Hg4S3Se (Pmmm)

Hg4S3Se was built from Pb4S3Se (Pmm2; itself made from PbS by substitution) by replacing Pb by Hg.

Structure relaxed by r2SCAN in the program VASP. Relaxed separately: PBEsol (GPAW) and the machine-learned potential PET-MAD-S 1.6.

Computing times, on virtual CPUs of a shared Intel Xeon server
Method | k-points | One run
r2SCAN (VASP) | 10×7×5 | not given
r2SCAN (GPAW) | 10×7×5 | 5.3 min on 8 CPUs
PBEsol (GPAW) | 10×7×5 | 2.6 min on 6 CPUs
LAK (VASP) | 10×7×5 | not given
PET-MAD-S 1.6 | n/a | under 1 s on 1 CPU
One run is the wall time to compute the 8-atom cell from scratch, at fixed geometry with those k-points, plus any analysis of its bands, orbitals and charges, which differs between methods.

A machine-learned potential finds that this structure, once disturbed, distorts and gains at least 145 meV per atom. The formation energy's elemental references include the S8 molecule. The density of states is a broadened average over interpolated bands, and can be 20% or more from the value at the Fermi level itself.

Formation energy (eV/atom): r2SCAN gives −0.054, PBEsol gives −0.109, PET-MAD-S 1.6 gives −0.086
Volume per atom (Å³): r2SCAN gives 21.83, PBEsol gives 21.08, PET-MAD-S 1.6 gives 21.90
Density of states at E_F (states/eV per atom): r2SCAN gives 0.39, PBEsol gives 0.42

It has no band gap in r2SCAN, and the states at the Fermi level are mainly S p and Hg d. In GPAW, r2SCAN gives a formation energy of −0.123 eV/atom. With 13×9×7 k-points in place of 10×7×5, r2SCAN gives a density of states at E_F of 0.43 states/eV per atom.

At 0 K, PET-MAD-S 1.6 finds it unstable, with imaginary vibration at the zone centre (down to 148i cm⁻¹).

data_Hg4S3Se
_symmetry_space_group_name_H-M 'Pmmm'
_symmetry_Int_Tables_number 47
_cell_length_a 3.914
_cell_length_b 5.688
_cell_length_c 7.842
_cell_angle_alpha 90
_cell_angle_beta 90
_cell_angle_gamma 90
loop_
_atom_site_label
_atom_site_fract_x
_atom_site_fract_y
_atom_site_fract_z
S1 0.5 0 0
S2 0 0.5 0.2453
Se1 0.5 0 0.5
Hg1 0 0 0.2406
Hg2 0.5 0.5 0
Hg3 0.5 0.5 0.5